Relaxed structures: Sb2Se3

Sheets with different numbers of (0001) layers were taken from layered Sb2Se3, stacked as in the bulk. Each sheet stands free in vacuum, and its atoms and in-plane lattice relaxed.

Sb2Se3 (R-3m), relaxed in r2SCAN+D3(BJ) (VASP):
{"group": "R-3m", "cell": {"a": 4.022, "c": 28.908}, "sites": [["Sb", "6c", 0, 0, 0.398], ["Se", "3a", 0, 0, 0], ["Se", "6c", 0, 0, 0.2151]]}

Sb2Se3 (R-3m), relaxed in PBE+D4 (VASP):
{"group": "R-3m", "cell": {"a": 4.023, "c": 28.035}, "sites": [["Sb", "6c", 0, 0, 0.3996], ["Se", "3a", 0, 0, 0], ["Se", "6c", 0, 0, 0.2112]]}

A sheet of Sb2Se3 (R-3m), 1 layer, relaxed in r2SCAN+D3(BJ) (VASP):
5
Lattice="4.0103 0 0 -2.0051 3.473 0 0 0 19.8506" pbc="T T F"
Se 2.005 1.158 6.493
Sb 0 2.315 8.043
Se 0 0 9.925
Sb 2.005 1.158 11.808
Se 0 2.315 13.357

A sheet of Sb2Se3 (R-3m), 1 layer, relaxed in PBE+D4 (VASP):
5
Lattice="3.9993 0 0 -1.9997 3.4635 0 0 0 19.8506" pbc="T T F"
Se 2 1.155 6.482
Sb 0 2.309 8.053
Se 0 0 9.925
Sb 2 1.155 11.798
Se 0 2.309 13.369

A sheet of Sb2Se3 (R-3m), 2 layers, relaxed in r2SCAN+D3(BJ) (VASP):
10
Lattice="4.015 0 0 -2.0075 3.4771 0 0 0 29.2161" pbc="T T F"
Se 2.007 1.159 6.341
Sb 0 2.318 7.886
Se 0 0 9.768
Sb 2.007 1.159 11.642
Se 0 2.318 13.196
Se 0 0 16.02
Sb 2.007 1.159 17.574
Se 0 2.318 19.448
Sb 0 0 21.33
Se 2.007 1.159 22.875

A sheet of Sb2Se3 (R-3m), 2 layers, relaxed in PBE+D4 (VASP):
10
Lattice="4.0098 0 0 -2.0049 3.4726 0 0 0 29.2161" pbc="T T F"
Se 2.005 1.158 6.475
Sb 0 2.315 8.036
Se 0 0 9.909
Sb 2.005 1.158 11.77
Se 0 2.315 13.348
Se 0 0 15.868
Sb 2.005 1.158 17.446
Se 0 2.315 19.307
Sb 0 0 21.18
Se 2.005 1.158 22.741

A sheet of Sb2Se3 (R-3m), 3 layers, relaxed in r2SCAN+D3(BJ) (VASP):
15
Lattice="4.0179 0 0 -2.0089 3.4796 0 0 0 38.5815" pbc="T T F"
Se 2.009 1.16 6.213
Sb 0 2.32 7.755
Se 0 0 9.637
Sb 2.009 1.16 11.507
Se 0 2.32 13.06
Se 0 0 15.869
Sb 2.009 1.16 17.417
Se 0 2.32 19.291
Sb 0 0 21.164
Se 2.009 1.16 22.713
Se 0 2.32 25.522
Sb 0 0 27.074
Se 2.009 1.16 28.945
Sb 0 2.32 30.826
Se 0 0 32.368

A sheet of Sb2Se3 (R-3m), 3 layers, relaxed in PBE+D4 (VASP):
15
Lattice="4.0143 0 0 -2.0072 3.4765 0 0 0 38.5815" pbc="T T F"
Se 2.007 1.159 6.484
Sb 0 2.318 8.041
Se 0 0 9.913
Sb 2.007 1.159 11.77
Se 0 2.318 13.346
Se 0 0 15.857
Sb 2.007 1.159 17.426
Se 0 2.318 19.291
Sb 0 0 21.155
Se 2.007 1.159 22.725
Se 0 2.318 25.236
Sb 0 0 26.812
Se 2.007 1.159 28.669
Sb 0 2.318 30.541
Se 0 0 32.098
